Relaxed structures: Co

One point defect at a time was put into pure Co: Co interstitial; H interstitial. The perfect cell has 27 atoms. Its lattice was held, and the atoms relaxed.

A neutral Co interstitial in Co (Fm-3m), 27-atom cell, spin-polarized, relaxed in PBEsol (VASP):
{"group": "I4/mmm", "cell": {"a": 7.346, "c": 10.388}, "sites": [["Co", "4e", 0, 0, 0.094], ["Co", "4e", 0, 0, 0.3289], ["Co", "8h", 0.1618, 0.1618, 0.5], ["Co", "8i", 0, 0.3312, 0], ["Co", "16m", 0.1872, 0.1872, 0.1676], ["Co", "16n", 0, 0.3373, 0.3353]]}

A neutral H interstitial in Co (Fm-3m), 27-atom cell, spin-polarized, relaxed in PBEsol (VASP):
{"group": "Fm-3m", "cell": {"a": 10.388}, "sites": [["Co", "4a", 0, 0, 0], ["Co", "24e", 0, 0, 0.3296], ["Co", "32f", 0.1671, 0.1671, 0.3329], ["Co", "48h", 0, 0.1667, 0.1667], ["H", "4b", 0, 0, 0.5]]}
